Computed properties of TaTi2VSi4 (Pmm2)

This crystal was modelled from HfTi2VSi4 (Pmm2; itself made from TiSi by substitution) by replacing Hf by Ta.

PBEsol: plane-wave DFT (GPAW), gave the structure
PET-OMAD-S: machine-learned potential, relaxed for itself

Computing times, on virtual CPUs of a shared server
Method | k-points | One run
PBEsol (GPAW) | 10×5×8 | 2.9 min on 6 CPUs
revTPSS (VASP) | 10×5×8 | not given
PET-OMAD-S | n/a | under 1 s on 1 CPU
One run is the wall time to compute the 8-atom cell from scratch, at fixed geometry with those k-points, plus any analysis of its bands, orbitals and charges, which differs between methods.

A machine-learned potential finds that this structure, once disturbed, distorts and gains at least 197 meV per atom. The density of states is a broadened average over interpolated bands, and can be 20% or more from the value at the Fermi level itself.

The crystal is orthorhombic (Pmm2). Its primitive cell in fractional coordinates:
a, b, c = 3.474, 7.522, 4.355 Å; α, β, γ = 90°, 90°, 90°
Si 0 0.7463 0.5658
Si 0 0.2537 0.5658
Si 0.5 0.246 0.0534
Si 0.5 0.754 0.0534
Ti 0 0.5 0.0477
Ti 0.5 0.5 0.5443
V 0 0 0.038
Ta 0.5 0 0.5378

Formation energy (eV/atom): PBEsol gives −0.458, PET-OMAD-S gives −0.466
Volume per atom (Å³): PBEsol gives 14.22, PET-OMAD-S gives 14.42
Bulk modulus (GPa): PET-OMAD-S gives 150
Density of states at E_F (states/eV per atom): PBEsol gives 0.58

It has no band gap in PBEsol, and the states at the Fermi level are mainly Ti d and V d.

At 0 K, PET-OMAD-S finds it unstable, with imaginary vibration in a supercell of 64 atoms (down to 33i cm⁻¹).